Relaxed structures: SnPt2S2Se4

In SnPt2S2Se4, a fraction x of the Se atoms was replaced by Te. Every composition used one cell of 9 atoms with 4 of these sites, and the atoms and the lattice relaxed.

SnPt2S2TeSe3 (Cm), relaxed in rVV10:
{"group": "Cm", "cell": {"a": 12.716, "b": 3.875, "c": 8.554, "beta": 97.6}, "sites": [["Pt", "2a", 0.1676, 0.5, 0.8261], ["Pt", "2a", 0.332, 0, 0.1736], ["S", "2a", 0.0206, 0.5, 0.2874], ["S", "2a", 0.4828, 0, 0.7067], ["Se", "2a", 0.2101, 0, 0.6386], ["Se", "2a", 0.2971, 0.5, 0.3598], ["Se", "2a", 0.3551, 0.5, 0.9781], ["Sn", "2a", 0.0044, 0, 0.4995], ["Te", "2a", 0.1303, 0, 0.0303]]}

SnPt2S2TeSe3 (Cm), relaxed in HSE06+D3(BJ):
{"group": "Cm", "cell": {"a": 12.184, "b": 3.747, "c": 8.249, "beta": 96.92}, "sites": [["Pt", "2a", 0.1674, 0.5, 0.8254], ["Pt", "2a", 0.3329, 0, 0.1731], ["S", "2a", 0.024, 0.5, 0.2898], ["S", "2a", 0.4796, 0, 0.7067], ["Se", "2a", 0.2102, 0, 0.6362], ["Se", "2a", 0.2965, 0.5, 0.3604], ["Se", "2a", 0.3562, 0.5, 0.9769], ["Sn", "2a", 0.0039, 0, 0.5002], ["Te", "2a", 0.1292, 0, 0.0313]]}

SnPt2S2Te2Se2 (Cm), relaxed in rVV10:
{"group": "Cm", "cell": {"a": 12.83, "b": 3.938, "c": 8.68, "beta": 97.69}, "sites": [["Pt", "2a", 0.1706, 0.5, 0.826], ["Pt", "2a", 0.3312, 0, 0.1694], ["S", "2a", 0.0139, 0.5, 0.2942], ["S", "2a", 0.4844, 0, 0.7138], ["Se", "2a", 0.1466, 0, 0.0148], ["Se", "2a", 0.2045, 0, 0.6443], ["Sn", "2a", 0.4982, 0.5, 0.5051], ["Te", "2a", 0.279, 0.5, 0.3634], ["Te", "2a", 0.3717, 0.5, 0.9688]]}

SnPt2S2Te2Se2 (Cm), relaxed in HSE06+D3(BJ) (doubtful: it relaxed to a cell whose proportions differ from the given one's by over 8%):
{"group": "Cm", "cell": {"a": 12.252, "b": 3.81, "c": 8.336, "beta": 96.56}, "sites": [["Pt", "2a", 0.1694, 0.5, 0.827], ["Pt", "2a", 0.3313, 0, 0.1697], ["S", "2a", 0.0172, 0.5, 0.2928], ["S", "2a", 0.4809, 0, 0.7109], ["Se", "2a", 0.1448, 0, 0.0176], ["Se", "2a", 0.2053, 0, 0.6439], ["Sn", "2a", 0.4994, 0.5, 0.5037], ["Te", "2a", 0.279, 0.5, 0.3677], ["Te", "2a", 0.3727, 0.5, 0.9668]]}

SnPt2S2Te3Se (Cm), relaxed in rVV10:
{"group": "Cm", "cell": {"a": 12.79, "b": 4.013, "c": 8.844, "beta": 97.45}, "sites": [["Pt", "2a", 0.1702, 0.5, 0.8314], ["Pt", "2a", 0.3285, 0, 0.1695], ["S", "2a", 0.0151, 0.5, 0.2855], ["S", "2a", 0.4892, 0, 0.7042], ["Se", "2a", 0.3557, 0.5, 0.9847], ["Sn", "2a", 0.0052, 0, 0.4979], ["Te", "2a", 0.1276, 0, 0.024], ["Te", "2a", 0.2239, 0, 0.6457], ["Te", "2a", 0.2847, 0.5, 0.3571]]}

SnPt2S2Te3Se (Cm), relaxed in HSE06+D3(BJ) (doubtful: it relaxed to a cell whose proportions differ from the given one's by over 8%):
{"group": "Cm", "cell": {"a": 12.181, "b": 3.887, "c": 8.454, "beta": 95.81}, "sites": [["Pt", "2a", 0.1697, 0.5, 0.8319], ["Pt", "2a", 0.3301, 0, 0.1674], ["S", "2a", 0.0187, 0.5, 0.2874], ["S", "2a", 0.4855, 0, 0.7063], ["Se", "2a", 0.3577, 0.5, 0.9799], ["Sn", "2a", 0.0043, 0, 0.4992], ["Te", "2a", 0.1264, 0, 0.0281], ["Te", "2a", 0.2234, 0, 0.6414], ["Te", "2a", 0.2842, 0.5, 0.3586]]}

SnPt2S2Te4 (C2/m), relaxed in rVV10:
{"group": "C2/m", "cell": {"a": 12.893, "b": 4.067, "c": 8.867, "beta": 96.28}, "sites": [["Pt", "4i", 0.1679, 0.5, 0.8276], ["S", "4i", 0.0147, 0.5, 0.2921], ["Sn", "2c", 0, 0, 0.5], ["Te", "4i", 0.1348, 0, 0.0251], ["Te", "4i", 0.2171, 0, 0.6408]]}

SnPt2S2Te4 (C2/m), relaxed in r2SCAN+rVV10:
{"group": "C2/m", "cell": {"a": 13.211, "b": 3.944, "c": 8.813, "beta": 99.67}, "sites": [["Pt", "4i", 0.1694, 0.5, 0.8255], ["S", "4i", 0.0091, 0.5, 0.2985], ["Sn", "2c", 0, 0, 0.5], ["Te", "4i", 0.1391, 0, 0.0199], ["Te", "4i", 0.2125, 0, 0.64]]}

SnPt2S2Te4 (C2/m), relaxed in HSE06+D3(BJ):
{"group": "C2/m", "cell": {"a": 12.202, "b": 3.941, "c": 8.491, "beta": 94.41}, "sites": [["Pt", "4i", 0.1663, 0.5, 0.8286], ["S", "4i", 0.0195, 0.5, 0.2926], ["Sn", "2c", 0, 0, 0.5], ["Te", "4i", 0.1328, 0, 0.0296], ["Te", "4i", 0.2175, 0, 0.6387]]}
